Relaxed structures: Cu2O

Biaxial strain was applied to Cu2O in the (001) plane. Positive strain is tensile. The atoms and the rest of the lattice relaxed, so that the only stress is the imposed one.

Cu2O (Pn-3m), -1.2% biaxial strain in the (001) plane, relaxed in PBEsol (Quantum ESPRESSO) (doubtful):
{"group": "P4_2/nnm", "origin": 2, "cell": {"a": 4.175, "c": 4.317}, "sites": [["Cu", "4f", 0, 0, 0], ["O", "2b", 0.25, 0.75, 0.75]]}

Cu2O (Pn-3m), +1.2% biaxial strain in the (001) plane, relaxed in PBEsol (Quantum ESPRESSO) (doubtful):
{"group": "P4_2/nnm", "origin": 2, "cell": {"a": 4.276, "c": 4.132}, "sites": [["Cu", "4f", 0, 0, 0], ["O", "2b", 0.25, 0.75, 0.75]]}

Cu2O (Pn-3m), +2.4% biaxial strain in the (001) plane, relaxed in PBEsol (Quantum ESPRESSO) (doubtful):
{"group": "P4_2/nnm", "origin": 2, "cell": {"a": 4.327, "c": 4.047}, "sites": [["Cu", "4f", 0, 0, 0], ["O", "2b", 0.25, 0.75, 0.75]]}

Cu2O (Pn-3m), +2.4% biaxial strain in the (001) plane, other dimensions held, relaxed in PBEsol (Quantum ESPRESSO) (doubtful):
{"group": "P4_2/nnm", "origin": 2, "cell": {"a": 4.327, "c": 4.226}, "sites": [["Cu", "4f", 0, 0, 0], ["O", "2b", 0.25, 0.75, 0.75]]}
